Relaxed structures: TaNbS2Se2

Sheets with different numbers of (100) layers were taken from layered TaNbS2Se2, stacked as in the bulk. Indices refer to the conventional cell of the ordered crystal (C2/m). Each sheet stands free in vacuum, and its atoms and in-plane lattice relaxed.

TaNbS2Se2 (C2/m), relaxed in PBE+D3(BJ) (VASP):
{"group": "C2/m", "cell": {"a": 12.489, "b": 3.377, "c": 5.841, "beta": 97.03}, "sites": [["Nb", "2d", 0, 0.5, 0.5], ["S", "4i", 0.1225, 0, 0.3642], ["Se", "4i", 0.1381, 0.5, 0.8701], ["Ta", "2a", 0, 0, 0]]}

A sheet of TaNbS2Se2 (C2/m), 1 layer, relaxed in PBE+D3(BJ) (VASP):
6
Lattice="5.8696 0 0 0 3.3967 0 0 0 16.4233" pbc="T T F"
Se 0.972 1.698 6.497
S 3.921 0 6.708
Ta 0 0 8.212
Nb 2.935 1.698 8.212
S 1.949 0 9.715
Se 4.897 1.698 9.926

A sheet of TaNbS2Se2 (C2/m), 2 layers, relaxed in PBE+D3(BJ) (VASP):
12
Lattice="5.855 0 0 0 3.3855 0 0 0 22.6206" pbc="T T F"
Se 0.973 1.693 6.489
S 3.907 0 6.703
Ta 5.853 0 8.207
Nb 2.922 1.693 8.219
S 1.94 0 9.725
Se 4.888 1.693 9.918
Se 0.201 0 12.702
S 3.148 1.693 12.896
Nb 2.166 0 14.402
Ta 5.091 1.693 14.414
S 1.182 1.693 15.917
Se 4.116 0 16.132
